Relaxed structures: CoAuSi4

Films of CoAuSi4 with (11-20) faces were cut to different thicknesses. Each has the bulk's composition, and bare surfaces. Indices refer to the conventional cell of the ordered crystal (R-3m). The in-plane lattice was held at the bulk's, and all atoms relaxed.

The (11-20) surface of CoAuSi4 (R-3m), 3.9 Å film, relaxed in PBE (Quantum ESPRESSO):
12
Lattice="7.3098 -0.0049 0 -2.0885 6.4445 0 0 0 14.9542" pbc="T T F"
Si 4.193 2.45 6.448
Si 1.028 3.99 6.448
Co -1.044 3.222 6.503
Si 6.323 0.845 6.563
Si -1.102 5.594 6.563
Au 3.655 -0.002 6.67
Au 2.611 3.22 8.284
Si -0.058 2.372 8.392
Si 5.279 4.068 8.392
Co 0 0 8.451
Si 2.072 0.768 8.506
Si 3.149 5.672 8.506

The (11-20) surface of CoAuSi4 (R-3m), 5.9 Å film, relaxed in PBE (Quantum ESPRESSO):
18
Lattice="7.3098 -0.0049 0 -2.0885 6.4445 0 0 0 16.9083" pbc="T T F"
Si 4.166 2.478 6.389
Si 1.055 3.962 6.389
Au 3.655 -0.002 6.564
Si 6.189 0.896 6.587
Si -0.968 5.543 6.587
Co -1.044 3.222 6.651
Co 0 0 8.454
Si 2.127 0.728 8.454
Si 0.032 2.397 8.454
Au 2.611 3.22 8.454
Si 5.189 4.043 8.454
Si 3.095 5.712 8.454
Au 3.655 -0.002 10.345
Si 6.189 0.896 10.321
Co -1.044 3.222 10.258
Si -0.968 5.543 10.321
Si 4.166 2.478 10.519
Si 1.055 3.962 10.519

The (11-20) surface of CoAuSi4 (R-3m), 7.8 Å film, relaxed in PBE (Quantum ESPRESSO):
24
Lattice="7.3098 -0.0049 0 -2.0885 6.4445 0 0 0 18.8625" pbc="T T F"
Si 4.135 2.509 6.391
Si 1.086 3.93 6.391
Au 3.655 -0.002 6.536
Si 6.284 0.837 6.53
Si -1.063 5.602 6.53
Co -1.044 3.222 6.64
Si 2.12 0.702 8.433
Si -0.007 2.358 8.431
Si 5.229 4.082 8.431
Si 3.101 5.737 8.433
Au 2.611 3.22 8.468
Co 0 0 8.561
Co -1.044 3.222 10.301
Au 3.655 -0.002 10.395
Si 6.273 0.86 10.432
Si 4.146 2.515 10.429
Si 1.076 3.925 10.429
Si -1.052 5.58 10.432
Co 0 0 12.223
Si -0.018 2.38 12.332
Au 2.611 3.22 12.327
Si 5.24 4.06 12.332
Si 2.13 0.708 12.472
Si 3.091 5.732 12.472
